Computed properties of TaRhPdZn (I-4m2)

This crystal was built from TaRhPtZn (I-4m2) by replacing Pt by Pd.

How was it computed?
Structure relaxed by r2SCAN in the program VASP. Also run on that structure: RPA@r2SCAN (VASP). Relaxed separately: the machine-learned potential PET-OMat-S.

Computing times, on virtual CPUs of a shared AMD EPYC server
Method | k-points | One run
r2SCAN (VASP) | 14×14×14 | not given
r2SCAN (GPAW) | 14×14×14 | 29 min on 8 CPUs
OFR2 (VASP) | 14×14×14 | not given
RPA@r2SCAN (VASP) | n/a | not given
PET-OMat-S | n/a | under 1 s on 1 CPU
One run is the wall time to compute the 4-atom cell from scratch, at fixed geometry with those k-points, plus any analysis of its bands, orbitals and charges, which differs between methods. The RPA's time for a cell covers about twenty starts of its program, on the primitive cell and several k-meshes, which count as one run.

The RPA's numerical error is about 5 meV per atom in a crystal with a clear gap and 15 in one without, or at times three times that, so it doesn't resolve smaller differences. The Fermi velocity is from interpolated bands, which at times puts it 10 to 20% too low. The density of states is a broadened average over interpolated bands, and can be 20% or more from the value at the Fermi level itself.

Where are the atoms?
The crystal is tetragonal (I-4m2). Its primitive cell in extended XYZ format, in Å:
4
Lattice="-1.9897 1.9897 3.7332 1.9897 -1.9897 3.7332 1.9897 1.9897 -3.7332" pbc="T T T"
Zn 0 0 3.733
Rh 1.99 0 1.867
Ta 0 0 0
Pd 0 1.99 1.867

What is known of its stability?
At 0 K, PET-OMat-S finds no imaginary vibration in a supercell of 32 atoms.

What does the calculation predict?
Formation energy (eV/atom): r2SCAN gives −0.505, RPA@r2SCAN gives −0.512, PET-OMat-S gives −0.468
Volume per atom (Å³): r2SCAN gives 14.78, PET-OMat-S gives 15.09
Bulk modulus (GPa): PET-OMat-S gives 204
Density of states at E_F (states/eV per atom): r2SCAN gives 0.36
Mean Fermi velocity (10⁵ m/s): r2SCAN gives 2.5

It has no band gap in r2SCAN, and the states at the Fermi level are mainly Ta d and Rh d.